Relaxed structures: W4Se5STe2

In W4Se5STe2, every W atom was replaced by Nb or Mo. Each began in the structure of W4Se5STe2, and the atoms and the lattice relaxed within its symmetry.

W4Se5STe2 (P1), relaxed in rVV10:
12
Lattice="-0.8488 -3.3971 5.8141 0.8519 -3.3971 -5.8136 6.8217 1.6954 -0.0526" pbc="T T T"
Se 5.638 -1.7 -4.165
Se 2.161 -3.398 -3.641
Se 5.264 -3.4 -1.285
Se 5.265 -0.005 -1.284
Te 1.953 -5.093 -0.71
Te 1.959 -1.699 -0.697
W 6.742 -5.099 -0.035
W 6.74 -1.702 -0.011
S 4.957 -1.705 1.666
Se 1.357 -3.394 2.174
W 6.344 -3.377 2.807
W 6.336 -0.026 2.802

Nb4Se5STe2 (P1), relaxed in rVV10:
12
Lattice="-0.8707 -3.5453 6.098 0.8748 -3.5486 -6.0993 6.674 1.7694 -0.103" pbc="T T T"
Se 5.481 -1.755 -4.4
Se 2.2 -3.545 -3.829
Se 5.198 -3.555 -1.36
Se 5.129 -0.004 -1.394
Te 1.902 -5.316 -0.785
Te 1.995 -1.775 -0.749
Nb 6.556 -1.71 -0.014
Nb 6.565 1.698 -0.03
S 4.795 -1.805 1.726
Se 1.373 -3.545 2.271
Nb 6.164 -0.027 2.8
Nb 6.187 -3.523 2.878

Nb4Se5STe2 (P1), relaxed in HSE06+D3(BJ):
12
Lattice="-0.8235 -3.4331 5.897 0.8317 -3.4227 -5.8897 6.3054 1.706 -0.1046" pbc="T T T"
Nb 7.039 -1.747 -5.884
Se 5.095 -1.704 -4.25
Se 2.177 -3.425 -3.692
Se 4.844 -3.442 -1.324
Se 4.815 -0.006 -1.342
Te 1.864 -5.138 -0.76
Te 1.915 -1.715 -0.736
Nb 6.197 -1.693 -0.006
S 4.449 -1.74 1.678
Se 1.363 -3.425 2.2
Nb 5.858 -3.427 2.741
Nb 5.828 -0.02 2.703

Mo4Se5STe2 (P1), relaxed in rVV10:
12
Lattice="-0.8507 -3.4015 5.8225 0.8539 -3.4015 -5.8221 6.7729 1.6975 -0.062" pbc="T T T"
Se 5.599 -1.702 -4.178
Se 2.155 -3.403 -3.649
Se 5.225 -3.404 -1.295
Se 5.226 -0.005 -1.294
Te 1.943 -5.1 -0.712
Te 1.95 -1.701 -0.698
Mo 6.691 -5.105 -0.045
Mo 6.689 -1.704 -0.021
S 4.917 -1.708 1.66
Se 1.349 -3.398 2.175
Mo 6.295 -3.382 2.803
Mo 6.286 -0.026 2.797

Mo4Se5STe2 (P1), relaxed in HSE06+D3(BJ):
12
Lattice="-0.8132 -3.2731 5.6047 0.8151 -3.2732 -5.6045 6.4364 1.6346 -0.0644" pbc="T T T"
Se 5.274 -1.636 -4.026
Se 2.109 -3.276 -3.511
Se 4.912 -3.275 -1.257
Se 4.915 -0.002 -1.256
Te 1.899 -4.909 -0.684
Te 1.907 -1.637 -0.665
Mo 6.355 -4.911 -0.049
Mo 6.354 -1.639 -0.03
S 4.613 -1.643 1.592
Se 1.33 -3.269 2.095
Mo 5.982 -3.257 2.697
Mo 5.971 -0.021 2.69
